Crystal record: TaNbAsSb (Pc)

This crystal was derived from TaNbAsP (Pc; itself made from NbP by substitution) by replacing P by Sb.

How was it computed?
Structure relaxed by PBE in the program VASP. Relaxed separately: the machine-learned potential PET-OMat-S.

Computing times, on virtual CPUs of a shared server
Method | k-points | One run
PBE (VASP) | 5×5×4 | 2.8 min on 1 CPU
PET-OMat-S | n/a | under 1 s on 1 CPU
One run is the wall time to compute the 8-atom cell from scratch, at fixed geometry with those k-points, plus any analysis of its bands, orbitals and charges, which differs between methods.

Where are the atoms?
The crystal is monoclinic, Pc (No. 7), with a = 5.102 Å, b = 5.111 Å, c = 6.537 Å, β = 113.0°. Its sites are Sb 2a (0.593, 0.381, 0.170); As 2a (0.075, 0.130, 0.659); Nb 2a (0.013, 0.358, 0.003); Ta 2a (0.485, 0.114, 0.499). Ta has 3 As at 2.68 to 2.78 and 3 Sb at 2.74 to 2.78 Å; Nb has 3 As at 2.66 to 2.78 and 3 Sb at 2.73 to 2.76 Å.

What is known of its stability?
At 0 K, PET-OMat-S finds no imaginary vibration in a supercell of 64 atoms.

What does the calculation predict?
Property | PBE | PET-OMat-S
Formation energy (eV/atom) | −0.263 | −0.243
Volume per atom (Å³) | 19.61 | 19.70
Bulk modulus (GPa) | n/a | 146

It has no band gap in PBE.